Relaxed structures: YGaAlN3

In YGaAlN3, every Ga atom was replaced by B, Sc or In. Each began in the structure of YGaAlN3, and the atoms and the lattice relaxed within its symmetry.

YInAlN3 (P21), relaxed in PBE (VASP):
{"group": "P2_1", "cell": {"a": 6.091, "b": 5.402, "c": 6.101, "beta": 119.68}, "sites": [["Al", "2a", 0.3459, 0.4899, 0.0015], ["In", "2a", 0.3409, 0.9835, 0.3297], ["N", "2a", 0.0315, 0.408, 0.7015], ["N", "2a", 0.3432, 0.3897, 0.3], ["N", "2a", 0.382, 0.8408, 0.0183], ["Y", "2a", 0.0142, 0.9762, 0.6879]]}

YScAlN3 (P21), held on the lattice of YGaAlN3, relaxed in PBE (VASP):
{"group": "P2_1", "cell": {"a": 5.855, "b": 5.224, "c": 5.907, "beta": 119.68}, "sites": [["Al", "2a", 0.34, 0.9886, 0.3417], ["N", "2a", 0.0386, 0.8789, 0.347], ["N", "2a", 0.3128, 0.9196, 0.0148], ["N", "2a", 0.3594, 0.3427, 0.3876], ["Sc", "2a", 0.0139, 0.482, 0.3477], ["Y", "2a", 0.3265, 0.4762, 0.0179]]}
